Relaxed structures: KMgH3

Biaxial strain was applied to KMgH3 in the (001) plane. Positive strain is tensile. The atoms and the rest of the lattice relaxed, so that the only stress is the imposed one.

KMgH3 (Pm-3m), relaxed in PBE (ABINIT):
{"group": "Pm-3m", "cell": {"a": 4.024}, "sites": [["H", "3c", 0, 0.5, 0.5], ["K", "1a", 0, 0, 0], ["Mg", "1b", 0.5, 0.5, 0.5]]}

KMgH3 (Pm-3m), -0.75% biaxial strain in the (001) plane, relaxed in PBEsol (GPAW):
{"group": "P4/mmm", "cell": {"a": 3.94, "c": 3.985}, "sites": [["H", "1c", 0.5, 0.5, 0], ["H", "2e", 0, 0.5, 0.5], ["K", "1a", 0, 0, 0], ["Mg", "1d", 0.5, 0.5, 0.5]]}

KMgH3 (Pm-3m), -0.75% biaxial strain in the (001) plane, relaxed in PBE (ABINIT):
{"group": "P4/mmm", "cell": {"a": 3.994, "c": 4.041}, "sites": [["H", "1c", 0.5, 0.5, 0], ["H", "2e", 0, 0.5, 0.5], ["K", "1a", 0, 0, 0], ["Mg", "1d", 0.5, 0.5, 0.5]]}

KMgH3 (Pm-3m), -0.75% biaxial strain in the (001) plane, relaxed in r2SCAN (VASP):
{"group": "P4/mmm", "cell": {"a": 3.956, "c": 4.002}, "sites": [["H", "1c", 0.5, 0.5, 0], ["H", "2e", 0, 0.5, 0.5], ["K", "1a", 0, 0, 0], ["Mg", "1d", 0.5, 0.5, 0.5]]}

KMgH3 (Pm-3m), -0.75% biaxial strain in the (001) plane, relaxed in PBE+D3 (SIESTA):
{"group": "P4/mmm", "cell": {"a": 3.987, "c": 4.032}, "sites": [["H", "1c", 0.5, 0.5, 0], ["H", "2e", 0, 0.5, 0.5], ["K", "1a", 0, 0, 0], ["Mg", "1d", 0.5, 0.5, 0.5]]}

KMgH3 (Pm-3m), +0.75% biaxial strain in the (001) plane, relaxed in PBEsol (GPAW):
{"group": "P4/mmm", "cell": {"a": 3.999, "c": 3.954}, "sites": [["H", "1c", 0.5, 0.5, 0], ["H", "2e", 0, 0.5, 0.5], ["K", "1a", 0, 0, 0], ["Mg", "1d", 0.5, 0.5, 0.5]]}

KMgH3 (Pm-3m), +0.75% biaxial strain in the (001) plane, relaxed in PBE (ABINIT):
{"group": "P4/mmm", "cell": {"a": 4.055, "c": 4.006}, "sites": [["H", "1c", 0.5, 0.5, 0], ["H", "2e", 0, 0.5, 0.5], ["K", "1a", 0, 0, 0], ["Mg", "1d", 0.5, 0.5, 0.5]]}

KMgH3 (Pm-3m), +0.75% biaxial strain in the (001) plane, relaxed in r2SCAN (VASP):
{"group": "P4/mmm", "cell": {"a": 4.015, "c": 3.969}, "sites": [["H", "1c", 0.5, 0.5, 0], ["H", "2e", 0, 0.5, 0.5], ["K", "1a", 0, 0, 0], ["Mg", "1d", 0.5, 0.5, 0.5]]}

KMgH3 (Pm-3m), +0.75% biaxial strain in the (001) plane, relaxed in PBE+D3 (SIESTA):
{"group": "P4/mmm", "cell": {"a": 4.047, "c": 4.003}, "sites": [["H", "1c", 0.5, 0.5, 0], ["H", "2e", 0, 0.5, 0.5], ["K", "1a", 0, 0, 0], ["Mg", "1d", 0.5, 0.5, 0.5]]}

KMgH3 (Pm-3m), +1.5% biaxial strain in the (001) plane, relaxed in PBEsol (GPAW):
{"group": "P4/mmm", "cell": {"a": 4.029, "c": 3.939}, "sites": [["H", "1c", 0.5, 0.5, 0], ["H", "2e", 0, 0.5, 0.5], ["K", "1a", 0, 0, 0], ["Mg", "1d", 0.5, 0.5, 0.5]]}

KMgH3 (Pm-3m), +1.5% biaxial strain in the (001) plane, relaxed in PBE (ABINIT):
{"group": "P4/mmm", "cell": {"a": 4.085, "c": 3.99}, "sites": [["H", "1c", 0.5, 0.5, 0], ["H", "2e", 0, 0.5, 0.5], ["K", "1a", 0, 0, 0], ["Mg", "1d", 0.5, 0.5, 0.5]]}

KMgH3 (Pm-3m), +1.5% biaxial strain in the (001) plane, relaxed in r2SCAN (VASP):
{"group": "P4/mmm", "cell": {"a": 4.045, "c": 3.953}, "sites": [["H", "1c", 0.5, 0.5, 0], ["H", "2e", 0, 0.5, 0.5], ["K", "1a", 0, 0, 0], ["Mg", "1d", 0.5, 0.5, 0.5]]}

KMgH3 (Pm-3m), +1.5% biaxial strain in the (001) plane, relaxed in PBE+D3 (SIESTA):
{"group": "P4/mmm", "cell": {"a": 4.077, "c": 3.988}, "sites": [["H", "1c", 0.5, 0.5, 0], ["H", "2e", 0, 0.5, 0.5], ["K", "1a", 0, 0, 0], ["Mg", "1d", 0.5, 0.5, 0.5]]}

KMgH3 (Pm-3m), +1.5% biaxial strain in the (001) plane, other dimensions held, relaxed in PBEsol (GPAW):
{"group": "P4/mmm", "cell": {"a": 4.029, "c": 3.969}, "sites": [["H", "1c", 0.5, 0.5, 0], ["H", "2e", 0, 0.5, 0.5], ["K", "1a", 0, 0, 0], ["Mg", "1d", 0.5, 0.5, 0.5]]}

KMgH3 (Pm-3m), +1.5% biaxial strain in the (001) plane, other dimensions held, relaxed in PBE (ABINIT):
{"group": "P4/mmm", "cell": {"a": 4.085, "c": 4.024}, "sites": [["H", "1c", 0.5, 0.5, 0], ["H", "2e", 0, 0.5, 0.5], ["K", "1a", 0, 0, 0], ["Mg", "1d", 0.5, 0.5, 0.5]]}

KMgH3 (Pm-3m), +1.5% biaxial strain in the (001) plane, other dimensions held, relaxed in r2SCAN (VASP):
{"group": "P4/mmm", "cell": {"a": 4.045, "c": 3.986}, "sites": [["H", "1c", 0.5, 0.5, 0], ["H", "2e", 0, 0.5, 0.5], ["K", "1a", 0, 0, 0], ["Mg", "1d", 0.5, 0.5, 0.5]]}

KMgH3 (Pm-3m), +1.5% biaxial strain in the (001) plane, other dimensions held, relaxed in PBE+D3 (SIESTA):
{"group": "P4/mmm", "cell": {"a": 4.077, "c": 4.017}, "sites": [["H", "1c", 0.5, 0.5, 0], ["H", "2e", 0, 0.5, 0.5], ["K", "1a", 0, 0, 0], ["Mg", "1d", 0.5, 0.5, 0.5]]}
